Relaxed structures: Ta2NbN3

Biaxial strain was applied to Ta2NbN3 in the (001) plane. Positive strain is tensile. Indices refer to the conventional cell of the ordered crystal (Cm). On the hexagonal axes of the simpler crystal in which Nb and Ta aren't told apart, (001) is of the type {10-11}. The atoms and the rest of the lattice relaxed, so that the only stress is the imposed one.

Ta2NbN3 (Cm), relaxed in PBE (VASP):
{"group": "Cm", "cell": {"a": 7.726, "b": 2.954, "c": 5.879, "beta": 101.99}, "sites": [["N", "2a", 0.0551, 0.5, 0.8866], ["N", "2a", 0.222, 0, 0.5572], ["N", "2a", 0.3895, 0.5, 0.2228], ["Nb", "2a", 0.167, 0, 0.166], ["Ta", "2a", 0.3334, 0.5, 0.8344], ["Ta", "2a", 0.4996, 0, 0.4995]]}

Ta2NbN3 (Cm), -0.8% biaxial strain in the (001) plane, relaxed in PBE (VASP):
{"group": "Cm", "cell": {"a": 7.664, "b": 2.931, "c": 5.904, "beta": 101.84}, "sites": [["N", "2a", 0.0552, 0.5, 0.8866], ["N", "2a", 0.2221, 0, 0.5572], ["N", "2a", 0.3895, 0.5, 0.2228], ["Nb", "2a", 0.167, 0, 0.1661], ["Ta", "2a", 0.3333, 0.5, 0.8345], ["Ta", "2a", 0.4995, 0, 0.4996]]}

Ta2NbN3 (Cm), -1.6% biaxial strain in the (001) plane, relaxed in PBE (VASP):
{"group": "Cm", "cell": {"a": 7.602, "b": 2.907, "c": 5.929, "beta": 101.7}, "sites": [["N", "2a", 0.0553, 0.5, 0.8866], ["N", "2a", 0.2221, 0, 0.5572], ["N", "2a", 0.3896, 0.5, 0.2229], ["Nb", "2a", 0.1669, 0, 0.166], ["Ta", "2a", 0.3333, 0.5, 0.8344], ["Ta", "2a", 0.4995, 0, 0.4995]]}

Ta2NbN3 (Cm), -2.4% biaxial strain in the (001) plane, relaxed in PBE (VASP):
{"group": "Cm", "cell": {"a": 7.541, "b": 2.884, "c": 5.956, "beta": 101.55}, "sites": [["N", "2a", 0.0554, 0.5, 0.8866], ["N", "2a", 0.2222, 0, 0.5573], ["N", "2a", 0.3896, 0.5, 0.223], ["Nb", "2a", 0.1669, 0, 0.1659], ["Ta", "2a", 0.3332, 0.5, 0.8343], ["Ta", "2a", 0.4994, 0, 0.4995]]}

Ta2NbN3 (Cm), -2.4% biaxial strain in the (001) plane, other dimensions held, relaxed in PBE (VASP):
{"group": "Cm", "cell": {"a": 7.541, "b": 2.884, "c": 5.873, "beta": 101.71}, "sites": [["N", "2a", 0.0554, 0.5, 0.8867], ["N", "2a", 0.2221, 0, 0.557], ["N", "2a", 0.3895, 0.5, 0.2227], ["Nb", "2a", 0.1669, 0, 0.1661], ["Ta", "2a", 0.3333, 0.5, 0.8345], ["Ta", "2a", 0.4995, 0, 0.4995]]}
